Relaxed structures: Rh3Zn2Sb

In Rh3Zn2Sb, every Rh atom was replaced by Cu or Pt. Each began in the structure of Rh3Zn2Sb, and the atoms and the lattice relaxed within its symmetry.

Rh3Zn2Sb (P-3m1), relaxed in r2SCAN+SOC (our DFT code):
{"group": "P-3m1", "cell": {"a": 4.341, "c": 5.335}, "sites": [["Rh", "1a", 0, 0, 0], ["Rh", "2d", "1/3", "2/3", 0.3408], ["Sb", "1b", 0, 0, 0.5], ["Zn", "2d", "1/3", "2/3", 0.8591]]}

Rh3Zn2Sb (P-3m1), relaxed in OFR2 (VASP):
{"group": "P-3m1", "cell": {"a": 4.329, "c": 5.317}, "sites": [["Rh", "1a", 0, 0, 0], ["Rh", "2d", "1/3", "2/3", 0.3406], ["Sb", "1b", 0, 0, 0.5], ["Zn", "2d", "1/3", "2/3", 0.8585]]}

Rh3Zn2Sb (P-3m1), relaxed in HSE06 (our DFT code):
{"group": "P-3m1", "cell": {"a": 4.343, "c": 5.307}, "sites": [["Rh", "1a", 0, 0, 0], ["Rh", "2d", "1/3", "2/3", 0.3433], ["Sb", "1b", 0, 0, 0.5], ["Zn", "2d", "1/3", "2/3", 0.858]]}

Cu3Zn2Sb (P-3m1), unstable to distortion according to a learned potential, relaxed in PBEsol (our DFT code):
{"group": "P-3m1", "cell": {"a": 4.133, "c": 5.972}, "sites": [["Cu", "1a", 0, 0, 0], ["Cu", "2d", "1/3", "2/3", 0.2743], ["Sb", "1b", 0, 0, 0.5], ["Zn", "2d", "1/3", "2/3", 0.8599]]}

Cu3Zn2Sb (P-3m1), unstable to distortion according to a learned potential, relaxed in LDA (VASP):
{"group": "P-3m1", "cell": {"a": 4.077, "c": 5.973}, "sites": [["Cu", "1a", 0, 0, 0], ["Cu", "2d", "1/3", "2/3", 0.2714], ["Sb", "1b", 0, 0, 0.5], ["Zn", "2d", "1/3", "2/3", 0.861]]}

Cu3Zn2Sb (P-3m1), unstable to distortion according to a learned potential, relaxed in r2SCAN+SOC (our DFT code):
{"group": "P-3m1", "cell": {"a": 4.149, "c": 6.038}, "sites": [["Cu", "1a", 0, 0, 0], ["Cu", "2d", "1/3", "2/3", 0.2756], ["Sb", "1b", 0, 0, 0.5], ["Zn", "2d", "1/3", "2/3", 0.8654]]}

Cu3Zn2Sb (P-3m1), unstable to distortion according to a learned potential, relaxed in OFR2 (VASP):
{"group": "P-3m1", "cell": {"a": 4.115, "c": 6.076}, "sites": [["Cu", "1a", 0, 0, 0], ["Cu", "2d", "1/3", "2/3", 0.2742], ["Sb", "1b", 0, 0, 0.5], ["Zn", "2d", "1/3", "2/3", 0.8651]]}

Cu3Zn2Sb (P-3m1), unstable to distortion according to a learned potential, relaxed in HSE06 (our DFT code):
{"group": "P-3m1", "cell": {"a": 4.265, "c": 5.844}, "sites": [["Cu", "1a", 0, 0, 0], ["Cu", "2d", "1/3", "2/3", 0.2919], ["Sb", "1b", 0, 0, 0.5], ["Zn", "2d", "1/3", "2/3", 0.8625]]}

Pt3Zn2Sb (P-3m1), unstable to distortion according to a learned potential, relaxed in PBEsol (our DFT code):
{"group": "P-3m1", "cell": {"a": 4.251, "c": 6.126}, "sites": [["Pt", "1a", 0, 0, 0], ["Pt", "2d", "1/3", "2/3", 0.2832], ["Sb", "1b", 0, 0, 0.5], ["Zn", "2d", "1/3", "2/3", 0.8551]]}

Pt3Zn2Sb (P-3m1), unstable to distortion according to a learned potential, relaxed in LDA (VASP):
{"group": "P-3m1", "cell": {"a": 4.209, "c": 6.161}, "sites": [["Pt", "1a", 0, 0, 0], ["Pt", "2d", "1/3", "2/3", 0.2808], ["Sb", "1b", 0, 0, 0.5], ["Zn", "2d", "1/3", "2/3", 0.8562]]}

Pt3Zn2Sb (P-3m1), unstable to distortion according to a learned potential, relaxed in r2SCAN+SOC (our DFT code):
{"group": "P-3m1", "cell": {"a": 4.218, "c": 6.376}, "sites": [["Pt", "1a", 0, 0, 0], ["Pt", "2d", "1/3", "2/3", 0.2788], ["Sb", "1b", 0, 0, 0.5], ["Zn", "2d", "1/3", "2/3", 0.8612]]}

Pt3Zn2Sb (P-3m1), unstable to distortion according to a learned potential, relaxed in OFR2 (VASP):
{"group": "P-3m1", "cell": {"a": 4.218, "c": 6.299}, "sites": [["Pt", "1a", 0, 0, 0], ["Pt", "2d", "1/3", "2/3", 0.2805], ["Sb", "1b", 0, 0, 0.5], ["Zn", "2d", "1/3", "2/3", 0.8596]]}

Pt3Zn2Sb (P-3m1), unstable to distortion according to a learned potential, relaxed in HSE06 (our DFT code) (doubtful: it relaxed to a cell whose proportions differ from the given one's by over 8%):
{"group": "P-3m1", "cell": {"a": 4.363, "c": 5.823}, "sites": [["Pt", "1a", 0, 0, 0], ["Pt", "2d", "1/3", "2/3", 0.2985], ["Sb", "1b", 0, 0, 0.5], ["Zn", "2d", "1/3", "2/3", 0.8505]]}

Pt3Zn2Sb (P-3m1), held on the lattice of Rh3Zn2Sb, relaxed in r2SCAN (our DFT code):
{"group": "P-3m1", "cell": {"a": 4.341, "c": 5.334}, "sites": [["Pt", "1a", 0, 0, 0], ["Pt", "2d", "1/3", "2/3", 0.3104], ["Sb", "1b", 0, 0, 0.5], ["Zn", "2d", "1/3", "2/3", 0.8368]]}

Pt3Zn2Sb (P-3m1), held on the lattice of Rh3Zn2Sb, relaxed in PBEsol (our DFT code):
{"group": "P-3m1", "cell": {"a": 4.324, "c": 5.309}, "sites": [["Pt", "1a", 0, 0, 0], ["Pt", "2d", "1/3", "2/3", 0.3091], ["Sb", "1b", 0, 0, 0.5], ["Zn", "2d", "1/3", "2/3", 0.8341]]}

Pt3Zn2Sb (P-3m1), held on the lattice of Rh3Zn2Sb, relaxed in LDA (VASP):
{"group": "P-3m1", "cell": {"a": 4.294, "c": 5.275}, "sites": [["Pt", "1a", 0, 0, 0], ["Pt", "2d", "1/3", "2/3", 0.3045], ["Sb", "1b", 0, 0, 0.5], ["Zn", "2d", "1/3", "2/3", 0.8305]]}

Pt3Zn2Sb (P-3m1), held on the lattice of Rh3Zn2Sb, relaxed in r2SCAN+SOC (our DFT code):
{"group": "P-3m1", "cell": {"a": 4.341, "c": 5.335}, "sites": [["Pt", "1a", 0, 0, 0], ["Pt", "2d", "1/3", "2/3", 0.309], ["Sb", "1b", 0, 0, 0.5], ["Zn", "2d", "1/3", "2/3", 0.8357]]}

Pt3Zn2Sb (P-3m1), held on the lattice of Rh3Zn2Sb, relaxed in OFR2 (VASP):
{"group": "P-3m1", "cell": {"a": 4.329, "c": 5.318}, "sites": [["Pt", "1a", 0, 0, 0], ["Pt", "2d", "1/3", "2/3", 0.3085], ["Sb", "1b", 0, 0, 0.5], ["Zn", "2d", "1/3", "2/3", 0.8343]]}

Pt3Zn2Sb (P-3m1), held on the lattice of Rh3Zn2Sb, relaxed in HSE06 (our DFT code):
{"group": "P-3m1", "cell": {"a": 4.343, "c": 5.307}, "sites": [["Pt", "1a", 0, 0, 0], ["Pt", "2d", "1/3", "2/3", 0.3198], ["Sb", "1b", 0, 0, 0.5], ["Zn", "2d", "1/3", "2/3", 0.8409]]}
